Relaxed structures: Ga2SeS

In a sheet of Ga2SeS, one S atom in 8 was replaced by N or As. All runs used one cell of 32 atoms, in which the atoms and the in-plane lattice relaxed.

A sheet of Ga2SeS, relaxed in HSE06:
32
Lattice="-6.396 7.3947 0 -6.396 -7.3947 0 0 0 17.9104" pbc="T T F"
Se -4.26 -3.697 6.535
Se -10.656 0 6.535
Se -4.26 0 6.535
Se -4.26 3.697 6.535
S -7.461 -5.546 6.715
S -7.461 -1.849 6.715
S -7.461 1.849 6.715
S -7.461 5.546 6.715
Ga -6.415 -3.697 7.73
Ga -9.571 -1.849 7.729
Ga -3.175 -1.849 7.729
Ga -6.415 0 7.73
Ga -0.019 0 7.73
Ga -9.571 1.849 7.729
Ga -3.175 1.849 7.729
Ga -6.415 3.697 7.73
Ga -6.377 -3.697 10.181
Ga -9.617 -1.849 10.181
Ga -3.221 -1.849 10.181
Ga -12.773 0 10.181
Ga -6.377 0 10.181
Ga -9.617 1.849 10.181
Ga -3.221 1.849 10.181
Ga -6.377 3.697 10.181
S -5.331 -5.546 11.196
S -5.331 -1.849 11.196
S -5.331 1.849 11.196
S -5.331 5.546 11.196
Se -8.532 -3.697 11.375
Se -8.532 0 11.375
Se -2.136 0 11.375
Se -8.532 3.697 11.375

A sheet of Ga2SeS, relaxed in PBEsol:
32
Lattice="-6.3417 7.3328 0 -6.3417 -7.3328 0 0 0 17.9104" pbc="T T F"
Se -4.223 -3.666 6.528
Se -10.565 0 6.528
Se -4.223 0 6.528
Se -4.223 3.666 6.528
S -7.398 -5.5 6.705
S -7.398 -1.833 6.705
S -7.398 1.833 6.705
S -7.398 5.5 6.705
Ga -6.359 -3.666 7.741
Ga -9.489 -1.833 7.741
Ga -3.148 -1.833 7.741
Ga -6.359 0 7.741
Ga -0.018 0 7.741
Ga -9.489 1.833 7.741
Ga -3.148 1.833 7.741
Ga -6.359 3.666 7.741
Ga -6.324 -3.666 10.169
Ga -9.536 -1.833 10.169
Ga -3.194 -1.833 10.169
Ga -12.666 0 10.169
Ga -6.324 0 10.169
Ga -9.536 1.833 10.169
Ga -3.194 1.833 10.169
Ga -6.324 3.666 10.169
S -5.286 -5.5 11.205
S -5.286 -1.833 11.205
S -5.286 1.833 11.205
S -5.286 5.5 11.205
Se -8.46 -3.666 11.382
Se -8.46 0 11.382
Se -2.119 0 11.382
Se -8.46 3.666 11.382

A sheet of Ga2SeS, relaxed in r2SCAN:
32
Lattice="-6.3853 7.3831 0 -6.3853 -7.3831 0 0 0 17.9104" pbc="T T F"
Se -4.252 -3.692 6.544
Se -10.638 0 6.544
Se -4.252 0 6.544
Se -4.252 3.692 6.544
S -7.449 -5.537 6.721
S -7.449 -1.846 6.721
S -7.449 1.846 6.721
S -7.449 5.537 6.721
Ga -6.404 -3.692 7.738
Ga -9.555 -1.846 7.738
Ga -3.169 -1.846 7.738
Ga -6.404 0 7.738
Ga -0.019 0 7.738
Ga -9.555 1.846 7.738
Ga -3.169 1.846 7.738
Ga -6.404 3.692 7.738
Ga -6.367 -3.692 10.172
Ga -9.601 -1.846 10.172
Ga -3.216 -1.846 10.172
Ga -12.752 0 10.172
Ga -6.367 0 10.172
Ga -9.601 1.846 10.172
Ga -3.216 1.846 10.172
Ga -6.367 3.692 10.172
S -5.322 -5.537 11.19
S -5.322 -1.846 11.19
S -5.322 1.846 11.19
S -5.322 5.537 11.19
Se -8.518 -3.692 11.367
Se -8.518 0 11.367
Se -2.133 0 11.367
Se -8.518 3.692 11.367

N substituting for S in a sheet of Ga2SeS, 1 in 8, spin-polarized, relaxed in HSE06:
32
Lattice="-6.3467 7.3387 0 -6.3467 -7.3387 0 0 0 17.9104" pbc="T T F"
Se -4.161 -3.696 6.518
Se -10.508 0.027 6.518
Se -4.297 0.032 6.521
Se -4.297 3.637 6.521
S -7.396 -5.504 6.679
S -7.405 -1.787 6.717
S -7.405 5.456 6.717
N -7.405 1.835 7.289
Ga -6.333 -3.658 7.694
Ga -9.521 -1.861 7.703
Ga -3.174 -1.809 7.703
Ga -12.68 -0.012 7.694
Ga -6.472 0.18 7.706
Ga -9.295 1.835 7.697
Ga -3.15 1.835 7.705
Ga -6.472 3.489 7.706
Ga -6.326 -3.664 10.144
Ga -12.673 -0.005 10.144
Ga -9.548 -1.85 10.152
Ga -3.201 -1.819 10.152
Ga -6.334 0.011 10.177
Ga -9.538 1.835 10.168
Ga -3.186 1.835 10.159
Ga -6.334 3.658 10.177
S -5.292 -5.504 11.17
S -5.294 -1.83 11.182
S -5.278 1.835 11.203
S -5.294 5.499 11.182
Se -8.456 -3.67 11.366
Se -8.479 -0.011 11.368
Se -2.109 0.001 11.366
Se -8.479 3.68 11.368

N substituting for S in a sheet of Ga2SeS, 1 in 8, spin-polarized, relaxed in PBEsol:
32
Lattice="-6.3019 7.2859 0 -6.3019 -7.2859 0 0 0 17.9104" pbc="T T F"
Se -4.134 -3.667 6.523
Se -10.436 0.024 6.523
Se -4.264 0.035 6.515
Se -4.264 3.608 6.515
S -7.337 -5.464 6.676
S -7.352 -1.778 6.722
S -7.352 5.421 6.722
N -7.354 1.821 7.291
Ga -6.286 -3.633 7.716
Ga -9.458 -1.855 7.717
Ga -3.156 -1.788 7.717
Ga -12.588 -0.01 7.716
Ga -6.431 0.189 7.705
Ga -9.221 1.821 7.701
Ga -3.12 1.821 7.715
Ga -6.431 3.454 7.705
Ga -6.284 -3.641 10.143
Ga -9.485 -1.843 10.141
Ga -3.183 -1.8 10.141
Ga -12.586 -0.002 10.143
Ga -9.494 1.821 10.143
Ga -3.154 1.821 10.145
Ga -6.277 -0.005 10.151
Ga -6.277 3.648 10.151
S -5.263 -5.464 11.197
S -5.254 -1.822 11.201
S -5.24 1.821 11.185
S -5.254 5.465 11.201
Se -8.416 -0.008 11.345
Se -8.416 3.651 11.345
Se -8.4 -3.644 11.378
Se -2.098 0.001 11.378

N substituting for S in a sheet of Ga2SeS, 1 in 8, spin-polarized, relaxed in r2SCAN:
32
Lattice="-6.3395 7.3309 0 -6.3395 -7.3309 0 0 0 17.9104" pbc="T T F"
Se -4.156 -3.691 6.534
Se -10.496 0.026 6.534
Se -4.291 0.033 6.533
Se -4.291 3.632 6.533
S -7.385 -5.498 6.687
S -7.397 -1.786 6.73
S -7.397 5.452 6.73
N -7.397 1.833 7.288
Ga -6.325 -3.655 7.706
Ga -9.511 -1.861 7.713
Ga -3.171 -1.805 7.713
Ga -12.665 -0.011 7.706
Ga -6.47 0.189 7.71
Ga -9.275 1.833 7.704
Ga -3.143 1.833 7.713
Ga -6.47 3.477 7.71
Ga -6.32 -3.661 10.139
Ga -9.538 -1.851 10.144
Ga -3.199 -1.814 10.144
Ga -12.66 -0.004 10.139
Ga -3.178 1.833 10.149
Ga -6.323 0.005 10.163
Ga -9.536 1.833 10.155
Ga -6.323 3.66 10.163
S -5.289 -5.498 11.169
S -5.287 -1.829 11.177
S -5.271 1.833 11.185
S -5.287 5.494 11.177
Se -8.468 -0.01 11.349
Se -8.468 3.675 11.349
Se -8.448 -3.667 11.36
Se -2.108 0.001 11.36

As substituting for S in a sheet of Ga2SeS, 1 in 8, spin-polarized, relaxed in HSE06:
32
Lattice="-6.4497 7.4521 0 -6.4497 -7.4521 0 0 0 17.9104" pbc="T T F"
Se -4.24 -0.025 6.536
Se -4.24 3.751 6.536
Se -4.354 -3.701 6.553
Se -10.804 -0.025 6.553
S -7.522 -5.589 6.737
S -7.522 -1.905 6.733
S -7.522 5.631 6.733
As -7.526 1.863 6.775
Ga -3.189 -1.879 7.733
Ga -9.639 -1.847 7.733
Ga -6.414 -0.076 7.689
Ga -9.747 1.863 7.7
Ga -3.196 1.863 7.723
Ga -6.414 3.802 7.689
Ga -6.492 -3.738 7.758
Ga -0.042 0.012 7.758
Ga -6.435 -3.734 10.208
Ga -9.702 -1.864 10.181
Ga -3.253 -1.862 10.181
Ga -12.884 0.008 10.208
Ga -6.407 -0.022 10.163
Ga -9.735 1.863 10.174
Ga -3.241 1.863 10.175
Ga -6.407 3.748 10.163
S -5.378 1.863 11.145
S -5.388 -5.589 11.23
S -5.367 -1.875 11.206
S -5.367 5.601 11.206
Se -8.591 0.01 11.321
Se -8.591 3.716 11.321
Se -8.616 -3.725 11.373
Se -2.166 -0.001 11.373

As substituting for S in a sheet of Ga2SeS, 1 in 8, spin-polarized, relaxed in PBEsol:
32
Lattice="-6.3994 7.3933 0 -6.3994 -7.3933 0 0 0 17.9104" pbc="T T F"
Se -4.204 -0.024 6.536
Se -4.204 3.72 6.536
Se -4.323 -3.67 6.56
Se -10.722 -0.026 6.56
S -7.458 -5.545 6.728
S -7.461 -1.891 6.738
As -7.469 1.848 6.723
S -7.461 5.588 6.738
Ga -3.164 -1.862 7.749
Ga -9.564 -1.834 7.749
Ga -6.374 -0.055 7.69
Ga -9.649 1.848 7.707
Ga -3.165 1.848 7.734
Ga -6.374 3.752 7.69
Ga -6.442 -3.712 7.779
Ga -0.043 0.015 7.779
Ga -6.355 -0.026 10.144
Ga -6.355 3.722 10.144
Ga -6.389 -7.382 10.203
Ga -6.389 -3.708 10.203
Ga -9.629 -1.857 10.169
Ga -3.229 -1.84 10.169
Ga -9.669 1.848 10.158
Ga -3.205 1.848 10.162
S -5.335 1.848 11.137
S -5.348 -5.545 11.249
S -5.325 -1.861 11.215
S -5.325 5.558 11.215
Se -8.524 0.01 11.314
Se -8.524 3.686 11.314
Se -8.551 -3.696 11.389
Se -2.152 -0.001 11.389

As substituting for S in a sheet of Ga2SeS, 1 in 8, spin-polarized, relaxed in r2SCAN:
32
Lattice="-6.4396 7.4404 0 -6.4396 -7.4404 0 0 0 17.9104" pbc="T T F"
Se -4.346 -3.697 6.569
Se -10.786 -0.024 6.569
Se -4.234 -0.024 6.551
Se -4.234 3.744 6.551
S -7.509 -5.58 6.743
S -7.509 -1.9 6.746
S -7.509 5.621 6.746
As -7.515 1.86 6.752
Ga -3.184 -1.874 7.744
Ga -9.623 -1.846 7.744
Ga -6.415 -0.059 7.692
Ga -9.712 1.86 7.705
Ga -3.188 1.86 7.734
Ga -6.415 3.779 7.692
Ga -6.482 -3.733 7.769
Ga -0.042 0.012 7.769
Ga -6.427 -3.729 10.2
Ga -9.687 -1.864 10.173
Ga -3.247 -1.856 10.173
Ga -12.867 0.009 10.2
Ga -6.398 -0.02 10.151
Ga -9.72 1.86 10.163
Ga -3.232 1.86 10.168
Ga -6.398 3.741 10.151
S -5.369 1.86 11.134
S -5.378 -5.58 11.224
S -5.359 -1.87 11.196
S -5.359 5.591 11.196
Se -8.578 0.01 11.31
Se -8.578 3.71 11.31
Se -8.602 -3.719 11.37
Se -2.163 -0.001 11.37
